PbCaNbSnO6 (F-43m)

This crystal was derived from BaCaHfSnO6 (F-43m) by replacing Ba by Pb, then replacing Hf by Nb.

The geometry is from PBEsol (VASP, 520 eV cutoff) under symmetry constraints. Values from the machine-learned potential SevenNet-0 follow a separate relaxation.

Computing times, on virtual CPUs of a shared server
Method | k-points | One run
PBEsol (VASP) | 7×7×7 | 4.2 min on 1 CPU
rSCAN (VASP) | 7×7×7 | 8.8 min on 1 CPU
SevenNet-0 | n/a | under 1 s on 1 CPU
One run is the wall time to compute the 10-atom cell from scratch, at fixed geometry with those k-points, plus any analysis of its bands, orbitals and charges, which differs between methods.

A machine-learned potential finds that this structure, once disturbed, distorts and gains at least 155 meV per atom. The density of states is a broadened average over interpolated bands, and can be 20% or more from the value at the Fermi level itself.

data_PbCaNbSnO6
_symmetry_space_group_name_H-M 'F-43m'
_symmetry_Int_Tables_number 216
_cell_length_a 8.088
_cell_length_b 8.088
_cell_length_c 8.088
_cell_angle_alpha 90
_cell_angle_beta 90
_cell_angle_gamma 90
loop_
_atom_site_label
_atom_site_fract_x
_atom_site_fract_y
_atom_site_fract_z
O1 0 0 0.2468
Ca1 0.25 0.25 0.75
Sn1 0 0 0.5
Pb1 0.25 0.25 0.25
Nb1 0 0 0

Property | PBEsol | SevenNet-0
Formation energy (eV/atom) | −2.096 | −2.027
Volume per atom (Å³) | 13.23 | 13.79
Density of states at E_F (states/eV per atom) | 0.50 | n/a

It has no band gap in PBEsol.

At 0 K, SevenNet-0 finds it unstable, with imaginary vibration at the zone centre (down to 174i cm⁻¹).